Relaxed structures: MgNi2Sn

In MgNi2Sn, every Mg atom was replaced by Li, Sc or Ag. Each began in the structure of MgNi2Sn, and the atoms and the lattice relaxed within its symmetry.

MgNi2Sn (Fm-3m), relaxed in r2SCAN (VASP):
{"group": "Fm-3m", "cell": {"a": 6.11}, "sites": [["Mg", "4b", 0, 0, 0.5], ["Ni", "8c", 0.25, 0.25, 0.25], ["Sn", "4a", 0, 0, 0]]}

MgNi2Sn (Fm-3m), relaxed in LDA (GPAW):
{"group": "Fm-3m", "cell": {"a": 6.013}, "sites": [["Mg", "4b", 0, 0, 0.5], ["Ni", "8c", 0.25, 0.25, 0.25], ["Sn", "4a", 0, 0, 0]]}

MgNi2Sn (Fm-3m), relaxed in SCAN (VASP):
{"group": "Fm-3m", "cell": {"a": 6.074}, "sites": [["Mg", "4b", 0, 0, 0.5], ["Ni", "8c", 0.25, 0.25, 0.25], ["Sn", "4a", 0, 0, 0]]}

LiNi2Sn (Fm-3m), relaxed in r2SCAN (VASP):
{"group": "Fm-3m", "cell": {"a": 5.945}, "sites": [["Li", "4b", 0, 0, 0.5], ["Ni", "8c", 0.25, 0.25, 0.25], ["Sn", "4a", 0, 0, 0]]}

LiNi2Sn (Fm-3m), relaxed in SCAN (VASP):
{"group": "Fm-3m", "cell": {"a": 5.911}, "sites": [["Li", "4b", 0, 0, 0.5], ["Ni", "8c", 0.25, 0.25, 0.25], ["Sn", "4a", 0, 0, 0]]}

ScNi2Sn (Fm-3m), relaxed in r2SCAN (VASP):
{"group": "Fm-3m", "cell": {"a": 6.217}, "sites": [["Ni", "8c", 0.25, 0.25, 0.25], ["Sc", "4b", 0, 0, 0.5], ["Sn", "4a", 0, 0, 0]]}

ScNi2Sn (Fm-3m), relaxed in SCAN (VASP):
{"group": "Fm-3m", "cell": {"a": 6.184}, "sites": [["Ni", "8c", 0.25, 0.25, 0.25], ["Sc", "4b", 0, 0, 0.5], ["Sn", "4a", 0, 0, 0]]}

AgNi2Sn (Fm-3m), relaxed in r2SCAN (VASP):
{"group": "Fm-3m", "cell": {"a": 6.126}, "sites": [["Ag", "4b", 0, 0, 0.5], ["Ni", "8c", 0.25, 0.25, 0.25], ["Sn", "4a", 0, 0, 0]]}

AgNi2Sn (Fm-3m), relaxed in SCAN (VASP):
{"group": "Fm-3m", "cell": {"a": 6.091}, "sites": [["Ag", "4b", 0, 0, 0.5], ["Ni", "8c", 0.25, 0.25, 0.25], ["Sn", "4a", 0, 0, 0]]}

LiNi2Sn (Fm-3m), held on the lattice of MgNi2Sn, spin-polarized, relaxed in r2SCAN (VASP):
{"group": "Fm-3m", "cell": {"a": 6.11}, "sites": [["Li", "4b", 0, 0, 0.5], ["Ni", "8c", 0.25, 0.25, 0.25], ["Sn", "4a", 0, 0, 0]]}

LiNi2Sn (Fm-3m), held on the lattice of MgNi2Sn, spin-polarized, relaxed in PBEsol (Quantum ESPRESSO):
{"group": "Fm-3m", "cell": {"a": 6.092}, "sites": [["Li", "4b", 0, 0, 0.5], ["Ni", "8c", 0.25, 0.25, 0.25], ["Sn", "4a", 0, 0, 0]]}

LiNi2Sn (Fm-3m), held on the lattice of MgNi2Sn, spin-polarized, relaxed in LDA (GPAW):
{"group": "Fm-3m", "cell": {"a": 6.013}, "sites": [["Li", "4b", 0, 0, 0.5], ["Ni", "8c", 0.25, 0.25, 0.25], ["Sn", "4a", 0, 0, 0]]}

LiNi2Sn (Fm-3m), held on the lattice of MgNi2Sn, spin-polarized, relaxed in SCAN (VASP):
{"group": "Fm-3m", "cell": {"a": 6.074}, "sites": [["Li", "4b", 0, 0, 0.5], ["Ni", "8c", 0.25, 0.25, 0.25], ["Sn", "4a", 0, 0, 0]]}
